Computed properties of KNaH2S2 (Pm)

The starting structure is that of NaHS (P2_1/m), with half of the Na replaced by K in one ordered arrangement.

Structure relaxed by PBE in the program VASP. Also run on that structure: the hybrid HSE06@PBE (GPAW) and r2SCAN+D3(BJ) (GPAW). Relaxed separately: the machine-learned potential MACE-MPA-0+D3(BJ).

Computing times, on virtual CPUs of a shared server
Method | k-points | One run
PBE (VASP) | 7×6×5 | not given
r2SCAN+D3(BJ) (GPAW) | 7×6×5 | 4.1 min on 2 CPUs
HSE06@PBE (GPAW) | 4×3×3 | 42 s on 2 CPUs
MACE-MPA-0+D3(BJ) | n/a | under 1 s on 1 CPU
One run is the wall time to compute the 6-atom cell from scratch, at fixed geometry with those k-points, plus any analysis of its bands, orbitals and charges, which differs between methods.

The formation energy's elemental references include the S8 molecule.

The crystal is monoclinic (Pm). Its primitive cell in JSON:
{"lattice_angstrom": [[4.2236, 0.0, -0.0096], [0.0, 4.9379, 0.0], [-1.0838, 0.0, 6.2359]], "species": ["H", "H", "Na", "S", "S", "K"], "fractional": [[0.5435, 0.0, 0.3857], [0.5007, 0.5, 0.6274], [0.1556, 0.0, 0.7458], [0.247, 0.0, 0.2638], [0.7998, 0.5, 0.746], [0.7535, 0.5, 0.2313]]}

Na has 4 S at 2.89 to 3.23 Å.

At 0 K, MACE-MPA-0+D3(BJ) finds a vibration that is very soft or unstable.

Property | Method and value
Band gap (eV) | PBE gives 2.89, HSE06@PBE gives 3.89, r2SCAN+D3(BJ) gives 3.46
Formation energy (eV/atom) | PBE gives −0.709, MACE-MPA-0+D3(BJ) gives −0.842
Volume per atom (Å³) | PBE gives 21.67, MACE-MPA-0+D3(BJ) gives 20.08
Harmonic-mean electron mass (m_e) | PBE gives 0.387
Harmonic-mean hole mass (m_e) | PBE gives 1.05

In PBE the gap is direct; the valence edge is mainly S p; the conduction edge is mainly S s and Na s.